Relaxed structures: Pt2Si

Hydrostatic pressure was applied to Pt2Si. The atoms and the lattice relaxed at each pressure.

Pt2Si (I4/mmm), relaxed in LDA (Quantum ESPRESSO):
{"group": "I4/mmm", "cell": {"a": 3.903, "c": 5.897}, "sites": [["Pt", "4d", 0, 0.5, 0.25], ["Si", "2a", 0, 0, 0]]}

Pt2Si (I4/mmm), at 2.5 GPa, relaxed in r2SCAN (VASP):
{"group": "I4/mmm", "cell": {"a": 3.936, "c": 5.928}, "sites": [["Pt", "4d", 0, 0.5, 0.25], ["Si", "2a", 0, 0, 0]]}

Pt2Si (I4/mmm), at 2.5 GPa, relaxed in PBEsol (VASP):
{"group": "I4/mmm", "cell": {"a": 3.919, "c": 5.913}, "sites": [["Pt", "4d", 0, 0.5, 0.25], ["Si", "2a", 0, 0, 0]]}

Pt2Si (I4/mmm), at 2.5 GPa, relaxed in LDA (Quantum ESPRESSO):
{"group": "I4/mmm", "cell": {"a": 3.893, "c": 5.868}, "sites": [["Pt", "4d", 0, 0.5, 0.25], ["Si", "2a", 0, 0, 0]]}

Pt2Si (I4/mmm), at 2.5 GPa, relaxed in optB88-vdW (CP2K):
{"group": "I4/mmm", "cell": {"a": 3.963, "c": 6.012}, "sites": [["Pt", "4d", 0, 0.5, 0.25], ["Si", "2a", 0, 0, 0]]}

Pt2Si (I4/mmm), at 5 GPa, relaxed in r2SCAN (VASP):
{"group": "I4/mmm", "cell": {"a": 3.926, "c": 5.899}, "sites": [["Pt", "4d", 0, 0.5, 0.25], ["Si", "2a", 0, 0, 0]]}

Pt2Si (I4/mmm), at 5 GPa, relaxed in PBEsol (VASP):
{"group": "I4/mmm", "cell": {"a": 3.909, "c": 5.884}, "sites": [["Pt", "4d", 0, 0.5, 0.25], ["Si", "2a", 0, 0, 0]]}

Pt2Si (I4/mmm), at 5 GPa, relaxed in LDA (Quantum ESPRESSO):
{"group": "I4/mmm", "cell": {"a": 3.884, "c": 5.841}, "sites": [["Pt", "4d", 0, 0.5, 0.25], ["Si", "2a", 0, 0, 0]]}

Pt2Si (I4/mmm), at 5 GPa, relaxed in optB88-vdW (CP2K):
{"group": "I4/mmm", "cell": {"a": 3.952, "c": 5.978}, "sites": [["Pt", "4d", 0, 0.5, 0.25], ["Si", "2a", 0, 0, 0]]}

Pt2Si (I4/mmm), at 7.5 GPa, relaxed in r2SCAN (VASP):
{"group": "I4/mmm", "cell": {"a": 3.915, "c": 5.873}, "sites": [["Pt", "4d", 0, 0.5, 0.25], ["Si", "2a", 0, 0, 0]]}

Pt2Si (I4/mmm), at 7.5 GPa, relaxed in PBEsol (VASP):
{"group": "I4/mmm", "cell": {"a": 3.899, "c": 5.857}, "sites": [["Pt", "4d", 0, 0.5, 0.25], ["Si", "2a", 0, 0, 0]]}

Pt2Si (I4/mmm), at 7.5 GPa, relaxed in LDA (Quantum ESPRESSO):
{"group": "I4/mmm", "cell": {"a": 3.875, "c": 5.815}, "sites": [["Pt", "4d", 0, 0.5, 0.25], ["Si", "2a", 0, 0, 0]]}

Pt2Si (I4/mmm), at 7.5 GPa, relaxed in optB88-vdW (CP2K):
{"group": "I4/mmm", "cell": {"a": 3.941, "c": 5.946}, "sites": [["Pt", "4d", 0, 0.5, 0.25], ["Si", "2a", 0, 0, 0]]}
